Monoclinic CaPb2SnTeS3 from first principles

CaPb2SnTeS3 was derived from CaPb2SnTe4 (P2/m) by replacing 75% of the Te by S in an ordered pattern.

VASP relaxed the cell in r2SCAN, with PBE PAW potentials (S, Ca_sv, Sn_d, Te, Pb_d), a 450 eV cutoff, Gaussian smearing of 0.02 eV. A copy was also relaxed with the hybrid HSE06 (VASP) and PBEsol (VASP).

Computing times, on virtual CPUs of a shared Intel Xeon server
Method | k-points | One run
r2SCAN (VASP) | 3×6×3 | 3.8 min on 1 CPU
PBEsol (VASP) | 3×6×3 | 1.7 min on 1 CPU
r2SCAN0 (VASP) | 2×3×2 | 3.4 min on 2 CPUs
HSE06 (VASP) | 2×4×2 | 99 s on 16 CPUs
One run is the wall time to compute the 8-atom cell from scratch, at fixed geometry with those k-points, plus any analysis of its bands, orbitals and charges, which differs between methods. Semilocal runs correct the energies, forces and stresses of HSE06 (VASP) for a coarse k-mesh, and a single run's time leaves them out.

Spin-orbit coupling is left out of the properties listed below, though the crystal holds Pb and Te. The formation energy's elemental references include the S8 molecule. The HSE06 k-mesh is coarse, which can put its gap about 0.05 eV off.

Property | r2SCAN | HSE06 | PBEsol
Band gap (eV) | 0.63 | 0.83 | 0.21
Formation energy (eV/atom) | −0.955 | −0.859 | −0.834
Volume per atom (Å³) | 27.91 | 27.85 | 26.70
Bulk modulus (GPa) | 42 | n/a | 47

In r2SCAN the gap is indirect; the valence edge is mainly S p, Sn s and Te p. r2SCAN0 typically makes a semiconductor's gap 0.7 eV too wide. The hybrid r2SCAN0 in the program VASP disagrees on the band gap, giving 1.57 eV.

At 0 K, PBEsol finds no imaginary vibration at the zone centre, though the machine-learned potential MACE-MPA-0 finds a vibration that is very soft or unstable. Its r2SCAN energy of mixing from CaPb2SnTe4 and CaPb2SnS4 in the P2/m structure is +21 meV/atom.

The crystal is monoclinic (Pm). Its primitive cell in extended XYZ format, in Å:
8
Lattice="7.4562 0 -0.0547 0 4.2595 0 -2.5296 0 7.0484" pbc="T T T"
Ca -2.42 0 6.969
Sn -1.345 2.13 3.824
S -0.189 0 5.304
S 1.325 2.13 1.593
S 3.917 2.13 5.24
Te 5.017 0 1.741
Pb 1.047 2.13 6.966
Pb 2.369 0 3.44